Relaxed structures: Cu10Sn3

In Cu10Sn3, one Sn atom in 6 was replaced by Ga, In or Pb. All runs used one cell of 26 atoms, in which the atoms and the lattice relaxed.

Ga substituting for Sn in Cu10Sn3 (P63/m), 1 in 6, relaxed in r2SCAN:
26
Lattice="7.204 0.0322 0 -3.5742 6.2554 0 0 0 7.8303" pbc="T T T"
Cu 3.629 6.271 0.058
Cu 3.611 2.106 0.644
Cu -1 2.222 0.682
Cu 2.241 4.185 0.664
Cu -1.123 6.166 0.691
Sn 5.026 0.158 1.958
Ga 1.279 1.904 1.958
Cu 0.07 4.141 1.958
Sn 4.644 4.303 1.958
Cu -1 2.222 3.233
Cu -1.123 6.166 3.224
Cu 3.611 2.106 3.271
Cu 2.241 4.185 3.251
Cu 3.629 6.271 3.857
Cu 1.364 2.058 4.473
Cu -0.005 4.204 4.5
Cu 4.728 0.2 4.575
Cu 4.685 4.034 4.575
Sn -0.976 1.995 5.873
Cu 3.567 2.091 5.873
Sn 2.361 4.411 5.873
Sn -1.414 6.13 5.873
Cu 4.728 0.2 7.171
Cu 4.685 4.034 7.17
Cu -0.005 4.204 7.245
Cu 1.364 2.058 7.272

Ga substituting for Sn in Cu10Sn3 (P63/m), 1 in 6, relaxed in PBEsol:
26
Lattice="7.164 0.0339 0 -3.5526 6.2202 0 0 0 7.8073" pbc="T T T"
Cu 3.611 6.238 0.059
Cu 3.594 2.095 0.644
Cu -0.993 2.218 0.676
Cu 2.223 4.162 0.658
Cu -1.109 6.125 0.686
Sn 5.016 0.165 1.952
Ga 1.265 1.873 1.952
Cu 0.068 4.124 1.952
Sn 4.605 4.292 1.952
Cu -0.993 2.218 3.227
Cu 2.223 4.162 3.245
Cu -1.109 6.125 3.218
Cu 3.594 2.095 3.26
Cu 3.611 6.238 3.844
Cu 1.364 2.047 4.458
Cu -0.002 4.181 4.493
Cu 4.696 0.206 4.558
Cu 4.66 4.004 4.559
Sn -0.957 1.971 5.855
Cu 3.544 2.081 5.855
Sn 2.355 4.408 5.855
Sn -1.423 6.09 5.855
Cu 4.696 0.206 7.153
Cu 4.66 4.004 7.152
Cu -0.002 4.181 7.218
Cu 1.364 2.047 7.253
